Relaxed structures: NiGe

Films of NiGe with (100) faces were cut to different thicknesses. Each has the bulk's composition, and bare surfaces. The in-plane lattice was held at the bulk's, and all atoms relaxed.

The (100) surface of NiGe (Pnma), 5.4 Å film, relaxed in PBE (VASP):
8
Lattice="3.4832 0 0 0 5.845 0 0 0 17.7531" pbc="T T F"
Ge 2.612 4.616 6.47
Ni 2.612 2.315 7.661
Ni 0.871 4.048 7.889
Ge 0.871 0.711 8.051
Ge 2.612 3.634 9.702
Ni 2.612 1.125 9.864
Ni 0.871 5.238 10.092
Ge 0.871 1.693 11.283
